Relaxed structures: PdAu2

One point defect at a time was put into PdAu2: Pd vacancy; Au vacancy; Pd interstitial. The perfect cell has 27 atoms. Its lattice was held, and the atoms relaxed.

PdAu2 (I4/mmm), relaxed in PBE (Quantum ESPRESSO):
{"group": "I4/mmm", "cell": {"a": 2.935, "c": 11.848}, "sites": [["Au", "4e", 0, 0, 0.3367], ["Pd", "2a", 0, 0, 0]]}

A neutral Pd vacancy in PdAu2 (I4/mmm), 27-atom cell, relaxed in PBE (Quantum ESPRESSO):
{"group": "I4/mmm", "cell": {"a": 8.805, "c": 11.848}, "sites": [["Au", "4e", 0, 0, 0.3347], ["Au", "16m", 0.1637, 0.1637, 0.1586], ["Au", "16n", 0, 0.3322, 0.3352], ["Pd", "8h", 0.1669, 0.1669, 0.5], ["Pd", "8i", 0, 0.3353, 0]]}

A neutral Au vacancy in PdAu2 (I4/mmm), 27-atom cell, relaxed in PBE (Quantum ESPRESSO):
{"group": "I4mm", "cell": {"a": 8.805, "c": 11.848}, "sites": [["Au", "2a", 0, 0, 0.6639], ["Au", "8c", 0.164, 0.164, 0.1648], ["Au", "8c", 0.1684, 0.1684, 0.8368], ["Au", "8d", 0, 0.3279, 0.3366], ["Au", "8d", 0, 0.3336, 0.6635], ["Pd", "2a", 0, 0, 0.999], ["Pd", "8c", 0.1641, 0.1641, 0.4988], ["Pd", "8d", 0, 0.3339, 0.9995]]}

A neutral Pd interstitial in PdAu2 (I4/mmm), 27-atom cell, relaxed in PBE (Quantum ESPRESSO):
{"group": "C2/m", "cell": {"a": 11.848, "b": 12.453, "c": 8.594, "beta": 133.57}, "sites": [["Au", "4i", 0.0693, 0, 0.6983], ["Au", "4i", 0.1214, 0.5, 0.9705], ["Au", "4i", 0.1546, 0.5, 0.6635], ["Au", "8j", 0.0055, 0.3373, 0.3319], ["Au", "8j", 0.1644, 0.1617, 0.0031], ["Au", "8j", 0.1707, 0.1802, 0.6701], ["Pd", "4g", 0, 0.3251, 0], ["Pd", "4i", 0.0698, 0, 0.1823], ["Pd", "4i", 0.2033, 0.5, 0.3665], ["Pd", "8j", 0.1681, 0.1792, 0.3442]]}
